Relaxed structures: W2SSe3

One point defect at a time was put into W2SSe3: Se vacancy (site 1 of 3); W vacancy (next to 6 Se). The perfect cell has 24 atoms. Its lattice was held, and the atoms relaxed.

A neutral W vacancy (next to 6 Se) in W2SSe3 (P3m1), 24-atom cell, spin-polarized, relaxed in PBE+D3(BJ):
{"group": "P3m1", "cell": {"a": 6.493, "c": 12.623}, "sites": [["S", "1a", 0, 0, 0.1219], ["S", "3d", 0.5001, 0.0003, 0.1214], ["Se", "1a", 0, 0, 0.378], ["Se", "1b", "1/3", "2/3", 0.6209], ["Se", "1b", "1/3", "2/3", 0.885], ["Se", "3d", 0.0001, 0.5, 0.3782], ["Se", "3d", 0.3238, 0.1619, 0.8843], ["Se", "3d", 0.3254, 0.1627, 0.6203], ["W", "1b", "1/3", "2/3", 0.2425], ["W", "3d", 0.3334, 0.1667, 0.2428], ["W", "3d", 0.5024, 0.0048, 0.7528]]}
